Relaxed structures: LiAlTi2O6

In LiAlTi2O6, every Ti atom was replaced by Zr, Sn or Hf. Each began in the structure of LiAlTi2O6, and the atoms and the lattice relaxed within its symmetry.

LiAlTi2O6 (Pmm2), unstable to distortion according to a learned potential, relaxed in r2SCAN (VASP):
{"group": "Pmm2", "cell": {"a": 3.302, "b": 8.499, "c": 4.572}, "sites": [["Al", "1a", 0, 0, 0.3996], ["Li", "1b", 0, 0.5, 0.9862], ["O", "1c", 0.5, 0, 0.2843], ["O", "1d", 0.5, 0.5, 0.6187], ["O", "2g", 0, 0.1915, 0.574], ["O", "2h", 0.5, 0.3351, 0.1147], ["Ti", "2h", 0.5, 0.2953, 0.4767]]}

LiAlTi2O6 (Pmm2), unstable to distortion according to a learned potential, relaxed in PBEsol (VASP):
{"group": "Pmm2", "cell": {"a": 3.311, "b": 8.436, "c": 4.679}, "sites": [["Al", "1a", 0, 0, 0.4037], ["Li", "1b", 0, 0.5, 0.9858], ["O", "1c", 0.5, 0, 0.2903], ["O", "1d", 0.5, 0.5, 0.6172], ["O", "2g", 0, 0.1943, 0.5709], ["O", "2h", 0.5, 0.3372, 0.119], ["Ti", "2h", 0.5, 0.2959, 0.4713]]}

LiAlZr2O6 (Pmm2), unstable to distortion according to a learned potential, relaxed in r2SCAN (VASP):
{"group": "Pmm2", "cell": {"a": 3.439, "b": 9.269, "c": 4.025}, "sites": [["Al", "1a", 0, 0, 0.3323], ["Li", "1b", 0, 0.5, 0.0715], ["O", "1c", 0.5, 0, 0.2195], ["O", "1d", 0.5, 0.5, 0.5671], ["O", "2g", 0, 0.1642, 0.5778], ["O", "2h", 0.5, 0.3187, 0.0679], ["Zr", "2h", 0.5, 0.2821, 0.5689]]}

LiAlZr2O6 (Pmm2), unstable to distortion according to a learned potential, relaxed in PBEsol (VASP):
{"group": "Pmm2", "cell": {"a": 3.447, "b": 9.226, "c": 4.015}, "sites": [["Al", "1a", 0, 0, 0.3327], ["Li", "1b", 0, 0.5, 0.0671], ["O", "1c", 0.5, 0, 0.2222], ["O", "1d", 0.5, 0.5, 0.5671], ["O", "2g", 0, 0.1651, 0.5808], ["O", "2h", 0.5, 0.3181, 0.0672], ["Zr", "2h", 0.5, 0.2818, 0.5673]]}

LiAlSn2O6 (Pmm2), unstable to distortion according to a learned potential, relaxed in r2SCAN (VASP):
{"group": "Pmm2", "cell": {"a": 3.292, "b": 9.38, "c": 3.926}, "sites": [["Al", "1a", 0, 0, 0.305], ["Li", "1b", 0, 0.5, 0.09], ["O", "1c", 0.5, 0, 0.1634], ["O", "1d", 0.5, 0.5, 0.5782], ["O", "2g", 0, 0.1604, 0.5757], ["O", "2h", 0.5, 0.3236, 0.0818], ["Sn", "2h", 0.5, 0.2855, 0.584]]}

LiAlSn2O6 (Pmm2), unstable to distortion according to a learned potential, relaxed in PBEsol (VASP):
{"group": "Pmm2", "cell": {"a": 3.297, "b": 9.39, "c": 3.928}, "sites": [["Al", "1a", 0, 0, 0.3004], ["Li", "1b", 0, 0.5, 0.0882], ["O", "1c", 0.5, 0, 0.1578], ["O", "1d", 0.5, 0.5, 0.5799], ["O", "2g", 0, 0.159, 0.5789], ["O", "2h", 0.5, 0.3268, 0.0829], ["Sn", "2h", 0.5, 0.2849, 0.5849]]}

LiAlHf2O6 (Pmm2), unstable to distortion according to a learned potential, relaxed in r2SCAN (VASP):
{"group": "Pmm2", "cell": {"a": 3.417, "b": 9.183, "c": 3.987}, "sites": [["Al", "1a", 0, 0, 0.3319], ["Hf", "2h", 0.5, 0.2828, 0.5693], ["Li", "1b", 0, 0.5, 0.0713], ["O", "1c", 0.5, 0, 0.2183], ["O", "1d", 0.5, 0.5, 0.5675], ["O", "2g", 0, 0.1669, 0.5777], ["O", "2h", 0.5, 0.3164, 0.0683]]}

LiAlHf2O6 (Pmm2), held on the lattice of LiAlTi2O6, relaxed in r2SCAN (VASP):
{"group": "Pmm2", "cell": {"a": 3.301, "b": 8.5, "c": 4.57}, "sites": [["Al", "1a", 0, 0, 0.3323], ["Hf", "2h", 0.5, 0.2844, 0.5096], ["Li", "1b", 0, 0.5, 0.0172], ["O", "1c", 0.5, 0, 0.2257], ["O", "1d", 0.5, 0.5, 0.6383], ["O", "2g", 0, 0.1622, 0.5849], ["O", "2h", 0.5, 0.3268, 0.1085]]}

LiAlHf2O6 (Pmm2), held on the lattice of LiAlTi2O6, relaxed in PBEsol (VASP):
{"group": "Pmm2", "cell": {"a": 3.311, "b": 8.436, "c": 4.679}, "sites": [["Al", "1a", 0, 0, 0.3385], ["Hf", "2h", 0.5, 0.2854, 0.5002], ["Li", "1b", 0, 0.5, 0.0139], ["O", "1c", 0.5, 0, 0.2344], ["O", "1d", 0.5, 0.5, 0.6416], ["O", "2g", 0, 0.1646, 0.5843], ["O", "2h", 0.5, 0.3291, 0.1111]]}
